Crystal record: LaIr2Zn2B (P4/mmm)

This crystal was built from LaRh2Zn2B (P4/mmm) by replacing Rh by Ir.

How was it computed?
r2SCAN: meta-GGA DFT (our DFT code), gave the structure
PBEsol: plane-wave DFT (our DFT code), relaxed for itself

Computing times, on virtual CPUs of a shared AMD EPYC server
Method | k-points | One run
r2SCAN (our DFT code) | 10×10×7 | 40 s on 1 CPU
PBEsol (our DFT code) | 10×10×7 | 35 s on 1 CPU
mBEEF (VASP) | 10×10×7 | not given
LAK (VASP) | 10×10×7 | not given
HSE06 (our DFT code) | 8×8×6 | 39 s on 4 CPUs
HSE12s (our DFT code) | 8×8×6 | 48 s on 4 CPUs
One run is the wall time to compute the 6-atom cell from scratch, at fixed geometry with those k-points, plus any analysis of its bands, orbitals and charges, which differs between methods.

The plasma energy is the unscreened one, from the bands' slopes on the Fermi surface, which was sampled on a fine grid of its own, and not on the k-mesh. It is not the plasmon's energy, which is shifted by transitions between bands. Among metals that have been measured, Drude fits to optical data mostly come within 10% of such values for simple and noble metals. They are up to about 40% lower for transition metals and their compounds, and lower still for strongly correlated ones. The mean over directions is a root mean square. Spin-orbit coupling can matter with Ir: in tests on metals with 5d elements, it lowered the plasma energy by 5% typically and 17% at most. The resistivity is only the part that phonons cause in a perfect, ordered crystal, by the Boltzmann equation with harmonic phonons and no thermal expansion. In tests, half of 74 compounds measured 1.1 to 2 times r2SCAN's value, or 1.2 to 2.1 times PBEsol's, in part from their defects. A quarter measured more, carbides often several times as much, and a few about a third less than was computed. Spin-orbit coupling is left out, and can matter with Ir: in tests with Ta, W, Re, Ir and Pt, leaving it out put the resistivity 4 to 36% low. The mean over directions is the inverse of the mean conductivity, and is near a polycrystal's value.

What does the calculation predict?
Property | r2SCAN | PBEsol
Formation energy (eV/atom) | −0.624 | −0.534
Volume per atom (Å³) | 16.43 | 16.09
Resistivity from phonons at 300 K (mean over directions), in μΩ cm | 24.0 | 24.4
Drude plasma energy (mean over directions), in eV | 2.79 | 2.75

It has no band gap in r2SCAN, and the states at the Fermi level are mainly La d and Ir d. It has none in HSE06 or HSE12s either.

What is known of its stability?
At 0 K, r2SCAN finds no imaginary vibration in a supercell of 108 atoms.

Where are the atoms?
The crystal is tetragonal, P4/mmm (No. 123), with a = 4.146 Å, c = 5.736 Å. Its sites are B 1b (0, 0, 1/2); Zn 2h (1/2, 1/2, 0.221); Ir 2e (0, 1/2, 1/2); La 1a (0, 0, 0).